Relaxed structures: SrPtAl2

In SrPtAl2, every Al atom was replaced by Si, Zn or Ga. Each began in the structure of SrPtAl2, and the atoms and the lattice relaxed within its symmetry.

SrPtAl2 (R-3m), relaxed in BEEF-vdW (VASP):
{"group": "R-3m", "cell": {"a": 4.357, "c": 17.11}, "sites": [["Al", "6c", 0, 0, 0.1986], ["Pt", "3b", 0, 0, 0.5], ["Sr", "3a", 0, 0, 0]]}

SrPtAl2 (R-3m), relaxed in HISS (our DFT code):
{"group": "R-3m", "cell": {"a": 4.33, "c": 16.963}, "sites": [["Al", "6c", 0, 0, 0.1934], ["Pt", "3b", 0, 0, 0.5], ["Sr", "3a", 0, 0, 0]]}

SrPtAl2 (R-3m), relaxed in HSE06 (our DFT code):
{"group": "R-3m", "cell": {"a": 4.332, "c": 17.012}, "sites": [["Al", "6c", 0, 0, 0.195], ["Pt", "3b", 0, 0, 0.5], ["Sr", "3a", 0, 0, 0]]}

SrPtSi2 (R-3m), relaxed in PBEsol (our DFT code):
{"group": "R-3m", "cell": {"a": 4.091, "c": 16.704}, "sites": [["Pt", "3b", 0, 0, 0.5], ["Si", "6c", 0, 0, 0.2103], ["Sr", "3a", 0, 0, 0]]}

SrPtSi2 (R-3m), relaxed in BEEF-vdW (VASP):
{"group": "R-3m", "cell": {"a": 4.147, "c": 16.937}, "sites": [["Pt", "3b", 0, 0, 0.5], ["Si", "6c", 0, 0, 0.2101], ["Sr", "3a", 0, 0, 0]]}

SrPtSi2 (R-3m), relaxed in HISS (our DFT code):
{"group": "R-3m", "cell": {"a": 4.08, "c": 17.08}, "sites": [["Pt", "3b", 0, 0, 0.5], ["Si", "6c", 0, 0, 0.2089], ["Sr", "3a", 0, 0, 0]]}

SrPtSi2 (R-3m), relaxed in HSE06 (our DFT code):
{"group": "R-3m", "cell": {"a": 4.091, "c": 17.094}, "sites": [["Pt", "3b", 0, 0, 0.5], ["Si", "6c", 0, 0, 0.2095], ["Sr", "3a", 0, 0, 0]]}

SrPtZn2 (R-3m), relaxed in PBEsol (our DFT code):
{"group": "R-3m", "cell": {"a": 4.34, "c": 15.762}, "sites": [["Pt", "3b", 0, 0, 0.5], ["Sr", "3a", 0, 0, 0], ["Zn", "6c", 0, 0, 0.1979]]}

SrPtZn2 (R-3m), relaxed in BEEF-vdW (VASP):
{"group": "R-3m", "cell": {"a": 4.451, "c": 16.027}, "sites": [["Pt", "3b", 0, 0, 0.5], ["Sr", "3a", 0, 0, 0], ["Zn", "6c", 0, 0, 0.2015]]}

SrPtZn2 (R-3m), relaxed in HISS (our DFT code):
{"group": "R-3m", "cell": {"a": 4.377, "c": 16.239}, "sites": [["Pt", "3b", 0, 0, 0.5], ["Sr", "3a", 0, 0, 0], ["Zn", "6c", 0, 0, 0.1959]]}

SrPtZn2 (R-3m), relaxed in HSE06 (our DFT code):
{"group": "R-3m", "cell": {"a": 4.379, "c": 16.297}, "sites": [["Pt", "3b", 0, 0, 0.5], ["Sr", "3a", 0, 0, 0], ["Zn", "6c", 0, 0, 0.1976]]}

SrPtGa2 (R-3m), relaxed in PBEsol (our DFT code):
{"group": "R-3m", "cell": {"a": 4.291, "c": 16.311}, "sites": [["Ga", "6c", 0, 0, 0.206], ["Pt", "3b", 0, 0, 0.5], ["Sr", "3a", 0, 0, 0]]}

SrPtGa2 (R-3m), relaxed in BEEF-vdW (VASP):
{"group": "R-3m", "cell": {"a": 4.386, "c": 16.62}, "sites": [["Ga", "6c", 0, 0, 0.2075], ["Pt", "3b", 0, 0, 0.5], ["Sr", "3a", 0, 0, 0]]}

SrPtGa2 (R-3m), relaxed in HISS (our DFT code):
{"group": "R-3m", "cell": {"a": 4.309, "c": 16.688}, "sites": [["Ga", "6c", 0, 0, 0.2024], ["Pt", "3b", 0, 0, 0.5], ["Sr", "3a", 0, 0, 0]]}

SrPtGa2 (R-3m), relaxed in HSE06 (our DFT code):
{"group": "R-3m", "cell": {"a": 4.292, "c": 16.983}, "sites": [["Ga", "6c", 0, 0, 0.206], ["Pt", "3b", 0, 0, 0.5], ["Sr", "3a", 0, 0, 0]]}

SrPtZn2 (R-3m), held on the lattice of SrPtAl2, relaxed in r2SCAN (our DFT code):
{"group": "R-3m", "cell": {"a": 4.312, "c": 17.164}, "sites": [["Pt", "3b", 0, 0, 0.5], ["Sr", "3a", 0, 0, 0], ["Zn", "6c", 0, 0, 0.1975]]}

SrPtZn2 (R-3m), held on the lattice of SrPtAl2, relaxed in PBEsol (our DFT code):
{"group": "R-3m", "cell": {"a": 4.296, "c": 16.863}, "sites": [["Pt", "3b", 0, 0, 0.5], ["Sr", "3a", 0, 0, 0], ["Zn", "6c", 0, 0, 0.1981]]}

SrPtZn2 (R-3m), held on the lattice of SrPtAl2, relaxed in BEEF-vdW (VASP):
{"group": "R-3m", "cell": {"a": 4.357, "c": 17.111}, "sites": [["Pt", "3b", 0, 0, 0.5], ["Sr", "3a", 0, 0, 0], ["Zn", "6c", 0, 0, 0.2031]]}

SrPtZn2 (R-3m), held on the lattice of SrPtAl2, relaxed in HISS (our DFT code):
{"group": "R-3m", "cell": {"a": 4.33, "c": 16.964}, "sites": [["Pt", "3b", 0, 0, 0.5], ["Sr", "3a", 0, 0, 0], ["Zn", "6c", 0, 0, 0.1966]]}

SrPtZn2 (R-3m), held on the lattice of SrPtAl2, relaxed in HSE06 (our DFT code):
{"group": "R-3m", "cell": {"a": 4.332, "c": 17.012}, "sites": [["Pt", "3b", 0, 0, 0.5], ["Sr", "3a", 0, 0, 0], ["Zn", "6c", 0, 0, 0.1981]]}
